Relaxed structures: Sn4As3

In Sn4As3, one As atom in 12 (site 1 of 2) was replaced by Si or Sb. All runs used one cell of 28 atoms, in which the atoms and the lattice relaxed.

Si substituting for As (site 1 of 2) in Sn4As3 (R-3m), 1 in 12, relaxed in r2SCAN:
{"group": "R3m", "cell": {"a": 8.182, "c": 36.388}, "sites": [["As", "3a", 0, 0, 0.0014], ["As", "3a", 0, 0, 0.5704], ["As", "9b", 0.0001, 0.5, 0.4297], ["As", "9b", 0.0002, 0.5001, 0.9997], ["As", "9b", 0.0014, 0.5007, 0.5699], ["Si", "3a", 0, 0, 0.429], ["Sn", "3a", 0, 0, 0.1356], ["Sn", "3a", 0, 0, 0.2883], ["Sn", "3a", 0, 0, 0.7108], ["Sn", "3a", 0, 0, 0.8624], ["Sn", "9b", 0.0069, 0.5035, 0.1343], ["Sn", "9b", 0.167, 0.3339, 0.198], ["Sn", "9b", 0.1687, 0.3374, 0.6231], ["Sn", "9b", 0.172, 0.3439, 0.0461]]}

Si substituting for As (site 1 of 2) in Sn4As3 (R-3m), 1 in 12, relaxed in PBEsol:
{"group": "R3m", "cell": {"a": 8.116, "c": 35.946}, "sites": [["As", "3a", 0, 0, 0.4286], ["As", "3a", 0, 0, 0.9982], ["As", "9b", 0.1668, 0.3336, 0.9041], ["As", "9b", 0.1669, 0.3337, 0.3336], ["As", "9b", 0.1677, 0.3354, 0.7628], ["Si", "3a", 0, 0, 0.5716], ["Sn", "3a", 0, 0, 0.1385], ["Sn", "3a", 0, 0, 0.2887], ["Sn", "3a", 0, 0, 0.7124], ["Sn", "3a", 0, 0, 0.8637], ["Sn", "9b", 0.0008, 0.5004, 0.136], ["Sn", "9b", 0.0039, 0.502, 0.7109], ["Sn", "9b", 0.0097, 0.5049, 0.287], ["Sn", "9b", 0.1707, 0.3413, 0.1983]]}

Sb substituting for As (site 1 of 2) in Sn4As3 (R-3m), 1 in 12, relaxed in r2SCAN:
{"group": "R3m", "cell": {"a": 8.271, "c": 36.519}, "sites": [["As", "3a", 0, 0, 0.0698], ["As", "3a", 0, 0, 0.4986], ["As", "9b", 0.1668, 0.3336, 0.2638], ["As", "9b", 0.1675, 0.3351, 0.8334], ["As", "9b", 0.1678, 0.3357, 0.4041], ["Sb", "3a", 0, 0, 0.9302], ["Sn", "3a", 0, 0, 0.2108], ["Sn", "3a", 0, 0, 0.3662], ["Sn", "3a", 0, 0, 0.6354], ["Sn", "3a", 0, 0, 0.7894], ["Sn", "9b", 0.0021, 0.5011, 0.3648], ["Sn", "9b", 0.0038, 0.5019, 0.7881], ["Sn", "9b", 0.0043, 0.5021, 0.2089], ["Sn", "9b", 0.1747, 0.3494, 0.9701]]}

Sb substituting for As (site 1 of 2) in Sn4As3 (R-3m), 1 in 12, relaxed in PBEsol:
{"group": "R3m", "cell": {"a": 8.212, "c": 35.908}, "sites": [["As", "3a", 0, 0, 0.5698], ["As", "3a", 0, 0, 0.9981], ["As", "9b", 0.0001, 0.5001, 0.4294], ["As", "9b", 0.1675, 0.3351, 0.3335], ["As", "9b", 0.1686, 0.3371, 0.9049], ["Sb", "3a", 0, 0, 0.4298], ["Sn", "3a", 0, 0, 0.1357], ["Sn", "3a", 0, 0, 0.2894], ["Sn", "3a", 0, 0, 0.7115], ["Sn", "3a", 0, 0, 0.8663], ["Sn", "9b", 0.0028, 0.5014, 0.8639], ["Sn", "9b", 0.0052, 0.5026, 0.2876], ["Sn", "9b", 0.0064, 0.5032, 0.7096], ["Sn", "9b", 0.175, 0.35, 0.471]]}
